Relaxed structures: WReS3Te

In WReS3Te, every Re atom was replaced by Nb, Ta or Pt. Each began in the structure of WReS3Te, and the atoms and the lattice relaxed within its symmetry.

WReS3Te (P3m1), spin-polarized, unstable to distortion according to a learned potential, relaxed in PBE+D3(BJ) (GPAW):
{"group": "P3m1", "cell": {"a": 3.286, "c": 12.208}, "sites": [["Re", "1b", "1/3", "2/3", 0.2441], ["S", "1a", 0, 0, 0.1248], ["S", "1a", 0, 0, 0.363], ["S", "1b", "1/3", "2/3", 0.8907], ["Te", "1b", "1/3", "2/3", 0.6095], ["W", "1a", 0, 0, 0.7679]]}

WTaS3Te (P3m1), held on the lattice of WReS3Te, relaxed in PBE+D3(BJ) (GPAW):
{"group": "P3m1", "cell": {"a": 3.286, "c": 12.209}, "sites": [["S", "1a", 0, 0, 0.116], ["S", "1a", 0, 0, 0.373], ["S", "1b", "1/3", "2/3", 0.8891], ["Ta", "1b", "1/3", "2/3", 0.2443], ["Te", "1b", "1/3", "2/3", 0.6092], ["W", "1a", 0, 0, 0.7683]]}
